Monoclinic Pd3Ag8 from first principles

The starting structure is a calculated one from the Alexandria database (agm005536470).

The geometry is from r2SCAN (VASP, 450 eV cutoff) under symmetry constraints. Values from PBEsol (Quantum ESPRESSO) and the machine-learned potential PET-OMat-S follow a separate relaxation.

Computing times, on virtual CPUs of a shared Intel Xeon server
Method | k-points | One run
r2SCAN (VASP) | 9×9×3 | not given
r2SCAN (GPAW) | 9×9×3 | 23 min on 8 CPUs
PBEsol (Quantum ESPRESSO) | 9×9×3 | not given
r2SCAN (VASP, second run) | 9×9×3 | not given
mBEEF (VASP) | 9×9×3 | not given
PET-OMat-S | n/a | under 1 s on 1 CPU
PBEsol+DMFT (w2dynamics) | 10×10×4 | not given
One run is the wall time to compute the 11-atom cell from scratch, at fixed geometry with those k-points, plus any analysis of its bands, orbitals and charges, which differs between methods. DMFT's k-points and times are for primitive cells, which can have fewer atoms, and one run covers its bands and all the iterations of its loop.

The density of states is a broadened average over interpolated bands, and can be 20% or more from the value at the Fermi level itself.

data_Pd3Ag8
_symmetry_space_group_name_H-M 'C2/m'
_symmetry_Int_Tables_number 12
_cell_length_a 9.058
_cell_length_b 4.049
_cell_length_c 10.29
_cell_angle_alpha 90
_cell_angle_beta 105.09
_cell_angle_gamma 90
loop_
_atom_site_label
_atom_site_fract_x
_atom_site_fract_y
_atom_site_fract_z
Pd1 0 0 0
Pd2 0.0909 0 0.6351
Ag1 0.181 0 0.2732
Ag2 0.7271 0 0.0913
Ag3 0.3648 0 0.5447
Ag4 0.4538 0 0.1823

Property | Method and value
Formation energy (eV/atom) | r2SCAN gives −0.074, PBEsol gives −0.055, PET-OMat-S gives −0.069
Volume per atom (Å³) | r2SCAN gives 16.56, PBEsol gives 16.01, PET-OMat-S gives 17.00
Bulk modulus (GPa) | PET-OMat-S gives 106
Density of states within 0.4 eV of E_F (states/eV per atom) | r2SCAN gives 0.25, PBEsol gives 0.27

It has no band gap in r2SCAN. Dynamical mean-field theory (PBEsol+DMFT in w2dynamics; U = 5.1 eV and J = 0.7 eV on Pd d) describes the paramagnet at 600 K. Such results depend on U and J. The paramagnet is a Fermi liquid. It has a mass enhancement of 1.0 and no large unscreened d moment.

At 0 K, PET-OMat-S finds no imaginary vibration in a supercell of 44 atoms.